K4ZnCSe (R3m)

The starting structure is that of K4ZnP2 (R-3m), with P replaced by equal parts of C and Se in one ordered arrangement.

Method
We optimised the atoms and lattice with plane-wave PBE in our DFT code, keeping the symmetry. We then ran r2SCAN (our DFT code) on the result. For comparison we relaxed it with the machine-learned potential PET-OMat-S.

Computing times, on virtual CPUs of a shared Intel Xeon (Granite Rapids) server
Method | k-points | One run
PBE (our DFT code) | 8×8×8 | 2.1 min on 1 CPU
r2SCAN (our DFT code) | 8×8×8 | 3.2 min on 1 CPU
PET-OMat-S | n/a | under 1 s on 1 CPU
One run is the wall time to compute the 7-atom cell from scratch, at fixed geometry with those k-points, plus any analysis of its bands, orbitals and charges, which differs between methods.

The density of states is a broadened average over interpolated bands, and can be 20% or more from the value at the Fermi level itself. The orbitals' densities at the program's own Fermi level add up to more than the PBE density of states. Two such values in three are over 10% too low, and some by half. The formation energy's elemental references include diamond-cubic C.

Structure
The crystal is trigonal (R3m). Its primitive cell in POSCAR format:
K4ZnCSe
1.0
-5.5353 0 0
-2.7677 4.7937 0
2.7677 -1.5979 -8.464
C K Zn Se
1 4 1 1
Direct
0.084 0.084 0.2521
0.1954 0.1954 0.5862
0.7789 0.7789 0.3366
0.3954 0.3954 0.1862
0.6218 0.6218 0.8653
0.0113 0.0113 0.0338
0.9133 0.9133 0.7398

Stability
At 0 K, PET-OMat-S finds no imaginary vibration in a supercell of 28 atoms.

Properties
Property | Method and value
Band gap (eV) | PBE gives 0.00, r2SCAN gives 0.17
Formation energy (eV/atom) | PBE gives −0.005, PET-OMat-S gives −0.001
Volume per atom (Å³) | PBE gives 32.08, PET-OMat-S gives 32.41
Bulk modulus (GPa) | PET-OMat-S gives 16
Density of states at E_F (states/eV per atom) | PBE gives 0.08

It has no band gap in PBE, and the states at the Fermi level are mainly C p. Local-orbital LDA in the program CP2K disagrees on the volume per atom, giving 28.39 Å³.